Relaxed structures: BaOsFeO6

One point defect at a time was put into BaOsFeO6: Fe interstitial; Os interstitial; Ar interstitial. The perfect cell has 27 atoms. Its lattice was held, and the atoms relaxed.

A neutral Fe interstitial in BaOsFeO6 (P312), 27-atom cell, spin-polarized, relaxed in r2SCAN:
{"group": "R32", "cell": {"a": 8.839, "c": 16.945}, "sites": [["Ba", "3a", 0, 0, 0], ["Ba", "6c", 0, 0, 0.3187], ["Fe", "3b", 0, 0, 0.5], ["Fe", "9e", 0, 0.3356, 0.5], ["O", "18f", 0.0627, 0.5305, 0.4302], ["O", "18f", 0.0838, 0.5498, 0.7755], ["O", "18f", 0.1006, 0.8888, 0.4412], ["Os", "9e", 0, 0.6586, 0.5]]}

A neutral Fe interstitial in BaOsFeO6 (P312), 27-atom cell, spin-polarized, relaxed in PBEsol (doubtful):
{"group": "R32", "cell": {"a": 8.829, "c": 16.703}, "sites": [["Ba", "3a", 0, 0, 0], ["Ba", "6c", 0, 0, 0.3159], ["Fe", "3b", 0, 0, 0.5], ["Fe", "9e", 0, 0.3171, 0.5], ["O", "18f", 0.0606, 0.5103, 0.4358], ["O", "18f", 0.0816, 0.5431, 0.7783], ["O", "18f", 0.1037, 0.8882, 0.4409], ["Os", "9e", 0, 0.6502, 0.5]]}

A neutral Os interstitial in BaOsFeO6 (P312), 27-atom cell, spin-polarized, relaxed in r2SCAN (doubtful):
28
Lattice="5.1034 0 5.6484 -2.5517 4.4197 5.6484 -2.5517 -4.4197 5.6484" pbc="T T T"
O -0.935 -1.649 3.819
O 2.469 0.025 3.832
O -1.053 1.473 4.267
Ba 0.6 -0.134 5.672
Ba -2.576 -3.587 5.756
O -1.703 0.448 6.94
O -1.943 2.903 7.016
O 1.218 -2.132 7.139
O -1.339 -2 7.436
O 1.03 1.969 7.445
O 2.924 0.155 7.456
Fe 2.731 -1.55 8.209
Fe -0.329 3.022 8.191
Os 0.011 -2.839 8.429
Os -2.481 1.5 8.465
Os 2.464 1.606 8.664
Fe -2.623 -1.523 8.8
O 1.445 -2.248 9.494
O -0.939 1.791 9.511
O -3.064 0.09 9.569
O -1.098 -2.114 9.825
O 1.667 0.392 10.005
O 1.966 2.985 9.989
Os 2.572 1.616 11.244
Ba -0.493 -0.191 11.435
O 1.142 1.505 12.669
O -2.68 0.211 12.769
O 1.018 -1.723 13.186

A neutral Os interstitial in BaOsFeO6 (P312), 27-atom cell, spin-polarized, relaxed in PBEsol (doubtful):
28
Lattice="5.0974 0 5.5676 -2.5487 4.4145 5.5676 -2.5487 -4.4145 5.5676" pbc="T T T"
O 2.313 0.022 3.8
O -0.964 -1.64 3.888
O -1.001 1.511 4.147
Os -2.5 1.622 5.483
Ba -2.522 -3.645 5.635
Ba 0.545 -0.121 5.669
O -1.677 0.521 6.87
O -1.962 2.919 6.87
O 1.251 -2.14 7.05
O -1.364 -2.003 7.285
O 2.923 0.075 7.425
O 0.981 2.015 7.419
Fe 2.824 -1.635 8.125
Fe -0.411 3.041 8.127
Os 0.016 -2.833 8.303
Os -2.501 1.58 8.324
Os 2.446 1.578 8.544
Fe -2.585 -1.534 8.576
O 1.477 -2.321 9.364
O -3.021 0.069 9.365
O -0.924 1.801 9.381
O -1.109 -1.959 9.59
O 1.929 2.985 9.81
O 1.648 0.372 9.859
Ba -0.486 -0.156 11.272
O 1.167 1.467 12.445
O -2.655 0.14 12.622
O 1.065 -1.734 13.023

A neutral Ar interstitial in BaOsFeO6 (P312), 27-atom cell, spin-polarized, relaxed in r2SCAN:
{"group": "R32", "cell": {"a": 8.839, "c": 16.945}, "sites": [["Ar", "3b", 0, 0, 0.5], ["Ba", "9e", 0, 0.6305, 0.5], ["Fe", "3a", 0, 0, 0], ["Fe", "6c", 0, 0, 0.317], ["O", "18f", 0.0222, 0.1862, 0.9271], ["O", "18f", 0.0679, 0.2109, 0.2616], ["O", "18f", 0.0985, 0.2038, 0.6253], ["Os", "9d", 0, 0.3337, 0]]}

A neutral Ar interstitial in BaOsFeO6 (P312), 27-atom cell, spin-polarized, relaxed in PBEsol (doubtful):
{"group": "R32", "cell": {"a": 8.829, "c": 16.703}, "sites": [["Ar", "3b", 0, 0, 0.5], ["Ba", "9e", 0, 0.6327, 0.5], ["Fe", "3a", 0, 0, 0], ["Fe", "6c", 0, 0, 0.3174], ["O", "18f", 0.0254, 0.1868, 0.9266], ["O", "18f", 0.072, 0.2119, 0.2623], ["O", "18f", 0.0984, 0.2032, 0.6247], ["Os", "9d", 0, 0.3331, 0]]}
